Relaxed structures: C4H4N6O5

In C4H4N6O5, every O atom was replaced by S, Se or Te. Each began in the structure of C4H4N6O5, and the atoms and the lattice relaxed within its symmetry.

C4H4N6O5 (P21/c), relaxed in HSE06+D3 (VASP):
{"group": "P2_1/c", "cell": {"a": 5.672, "b": 15.872, "c": 9.198, "beta": 116.83}, "sites": [["C", "4e", 0.2673, 0.1742, 0.4544], ["C", "4e", 0.2966, 0.5789, 0.8689], ["C", "4e", 0.4092, 0.1409, 0.3741], ["C", "4e", 0.4613, 0.6145, 0.8051], ["H", "4e", 0.0082, 0.0123, 0.6383], ["H", "4e", 0.0171, 0.5167, 0.6771], ["H", "4e", 0.1996, 0.1814, 0.1415], ["H", "4e", 0.4888, 0.1226, 0.1868], ["N", "4e", 0.0305, 0.2224, 0.3656], ["N", "4e", 0.0856, 0.5315, 0.7958], ["N", "4e", 0.3345, 0.161, 0.6076], ["N", "4e", 0.3588, 0.1485, 0.2212], ["N", "4e", 0.372, 0.5947, 0.03], ["N", "4e", 0.415, 0.5985, 0.6401], ["O", "4e", 0.0501, 0.7332, 0.5572], ["O", "4e", 0.0812, 0.7161, 0.2829], ["O", "4e", 0.2318, 0.5506, 0.558], ["O", "4e", 0.2351, 0.5628, 0.0985], ["O", "4e", 0.4411, 0.1316, 0.9097]]}

C4H4N6O5 (P21/c), relaxed in rVV10 (our DFT code):
{"group": "P2_1/c", "cell": {"a": 5.721, "b": 15.555, "c": 9.172, "beta": 116.9}, "sites": [["C", "4e", 0.2566, 0.1741, 0.45], ["C", "4e", 0.2989, 0.58, 0.8682], ["C", "4e", 0.4004, 0.1414, 0.3691], ["C", "4e", 0.4679, 0.6146, 0.8053], ["H", "4e", 0.0128, 0.5185, 0.6718], ["H", "4e", 0.0145, 0.0152, 0.6419], ["H", "4e", 0.1851, 0.1821, 0.1332], ["H", "4e", 0.4793, 0.1248, 0.1776], ["N", "4e", 0.0146, 0.2218, 0.3584], ["N", "4e", 0.0825, 0.5334, 0.7924], ["N", "4e", 0.3233, 0.1611, 0.6058], ["N", "4e", 0.3478, 0.1492, 0.2138], ["N", "4e", 0.3753, 0.5956, 0.0325], ["N", "4e", 0.4202, 0.598, 0.6375], ["O", "4e", 0.0693, 0.7323, 0.564], ["O", "4e", 0.1005, 0.7137, 0.2929], ["O", "4e", 0.2319, 0.5494, 0.5528], ["O", "4e", 0.2349, 0.5641, 0.1012], ["O", "4e", 0.4329, 0.1311, 0.9133]]}

C4H4N6O5 (P21/c), relaxed in r2SCAN+D3(BJ) (our DFT code):
{"group": "P2_1/c", "cell": {"a": 5.685, "b": 15.509, "c": 9.166, "beta": 116.85}, "sites": [["C", "4e", 0.2573, 0.1739, 0.4525], ["C", "4e", 0.2995, 0.5801, 0.8678], ["C", "4e", 0.4011, 0.1413, 0.372], ["C", "4e", 0.4672, 0.615, 0.8048], ["H", "4e", 0.0111, 0.0156, 0.6405], ["H", "4e", 0.0141, 0.5187, 0.6738], ["H", "4e", 0.1884, 0.1822, 0.1386], ["H", "4e", 0.4822, 0.125, 0.1833], ["N", "4e", 0.016, 0.2212, 0.3618], ["N", "4e", 0.0842, 0.5334, 0.7934], ["N", "4e", 0.3242, 0.1611, 0.607], ["N", "4e", 0.3495, 0.1491, 0.218], ["N", "4e", 0.3758, 0.5956, 0.0307], ["N", "4e", 0.4183, 0.599, 0.6379], ["O", "4e", 0.0692, 0.7347, 0.5614], ["O", "4e", 0.0945, 0.7142, 0.2874], ["O", "4e", 0.2314, 0.5512, 0.5549], ["O", "4e", 0.2364, 0.5642, 0.0982], ["O", "4e", 0.4368, 0.132, 0.9122]]}

C4H4N6S5 (P21/c), relaxed in rVV10 (our DFT code):
{"group": "P2_1/c", "cell": {"a": 6.91, "b": 14.595, "c": 9.919, "beta": 106.71}, "sites": [["C", "4e", 0.3056, 0.6123, 0.7815], ["C", "4e", 0.3064, 0.1627, 0.5722], ["C", "4e", 0.4421, 0.1395, 0.4944], ["C", "4e", 0.4658, 0.6149, 0.7166], ["H", "4e", 0.0054, 0.6294, 0.7652], ["H", "4e", 0.0661, 0.6294, 0.6065], ["H", "4e", 0.2672, 0.1685, 0.2892], ["H", "4e", 0.493, 0.6256, 0.1935], ["N", "4e", 0.1085, 0.613, 0.7126], ["N", "4e", 0.1205, 0.2082, 0.5047], ["N", "4e", 0.3508, 0.1421, 0.7096], ["N", "4e", 0.3667, 0.61, 0.9279], ["N", "4e", 0.3975, 0.1392, 0.3537], ["N", "4e", 0.4248, 0.5974, 0.5698], ["S", "4e", 0.0331, 0.2069, 0.1017], ["S", "4e", 0.0695, 0.6549, 0.1178], ["S", "4e", 0.1991, 0.5573, 0.014], ["S", "4e", 0.2423, 0.5189, 0.4787], ["S", "4e", 0.3784, 0.1105, 0.0089]]}

C4H4N6S5 (P21/c), relaxed in r2SCAN+D3(BJ) (our DFT code):
{"group": "P2_1/c", "cell": {"a": 6.846, "b": 14.513, "c": 9.903, "beta": 107.15}, "sites": [["C", "4e", 0.3045, 0.163, 0.5762], ["C", "4e", 0.3048, 0.6139, 0.7768], ["C", "4e", 0.4411, 0.1412, 0.4992], ["C", "4e", 0.4662, 0.6148, 0.7134], ["H", "4e", 0.0048, 0.633, 0.7586], ["H", "4e", 0.0659, 0.6314, 0.601], ["H", "4e", 0.2646, 0.1706, 0.2947], ["H", "4e", 0.4931, 0.6301, 0.1869], ["N", "4e", 0.1075, 0.6154, 0.7071], ["N", "4e", 0.1175, 0.2083, 0.5085], ["N", "4e", 0.3496, 0.1414, 0.7126], ["N", "4e", 0.3663, 0.6122, 0.9227], ["N", "4e", 0.3963, 0.1417, 0.3593], ["N", "4e", 0.4238, 0.5958, 0.5676], ["S", "4e", 0.0316, 0.2073, 0.1044], ["S", "4e", 0.0744, 0.6537, 0.1103], ["S", "4e", 0.1993, 0.5595, 0.0058], ["S", "4e", 0.2433, 0.5162, 0.4802], ["S", "4e", 0.3849, 0.1099, 0.0123]]}

C4H4N6Te5 (P21/c), relaxed in rVV10 (our DFT code):
{"group": "P2_1/c", "cell": {"a": 9.213, "b": 15.273, "c": 11.828, "beta": 122.41}, "sites": [["C", "4e", 0.3409, 0.5726, 0.8475], ["C", "4e", 0.3663, 0.1629, 0.461], ["C", "4e", 0.4751, 0.6002, 0.8224], ["C", "4e", 0.492, 0.6333, 0.0575], ["H", "4e", 0.117, 0.5035, 0.7731], ["H", "4e", 0.1956, 0.5115, 0.6667], ["H", "4e", 0.3882, 0.1865, 0.257], ["H", "4e", 0.4094, 0.6348, 0.1867], ["N", "4e", 0.2063, 0.5269, 0.7546], ["N", "4e", 0.2364, 0.2027, 0.3583], ["N", "4e", 0.3531, 0.5898, 0.9634], ["N", "4e", 0.3881, 0.1464, 0.5813], ["N", "4e", 0.4694, 0.5773, 0.7124], ["N", "4e", 0.4943, 0.1528, 0.3277], ["Te", "4e", 0.0432, 0.248, 0.8847], ["Te", "4e", 0.0946, 0.5759, 0.1373], ["Te", "4e", 0.198, 0.6065, 0.4063], ["Te", "4e", 0.2896, 0.1244, 0.747], ["Te", "4e", 0.3199, 0.0706, 0.9839]]}

C4H4N6Te5 (P21/c), relaxed in r2SCAN+D3(BJ) (our DFT code):
{"group": "P2_1/c", "cell": {"a": 9.273, "b": 15.566, "c": 11.713, "beta": 122.21}, "sites": [["C", "4e", 0.3521, 0.5666, 0.8649], ["C", "4e", 0.3704, 0.1653, 0.454], ["C", "4e", 0.4861, 0.5911, 0.8397], ["C", "4e", 0.4896, 0.6373, 0.0658], ["H", "4e", 0.1348, 0.0021, 0.2947], ["H", "4e", 0.2191, 0.0011, 0.1919], ["H", "4e", 0.4008, 0.1992, 0.2574], ["H", "4e", 0.4051, 0.6453, 0.1926], ["N", "4e", 0.2244, 0.5183, 0.7761], ["N", "4e", 0.251, 0.2114, 0.3573], ["N", "4e", 0.358, 0.5899, 0.9767], ["N", "4e", 0.3835, 0.1402, 0.5684], ["N", "4e", 0.4837, 0.5642, 0.733], ["N", "4e", 0.4992, 0.6619, 0.1771], ["Te", "4e", 0.0587, 0.2446, 0.8807], ["Te", "4e", 0.0833, 0.591, 0.1486], ["Te", "4e", 0.1981, 0.5997, 0.4202], ["Te", "4e", 0.2885, 0.1133, 0.7337], ["Te", "4e", 0.3206, 0.0692, 0.9716]]}
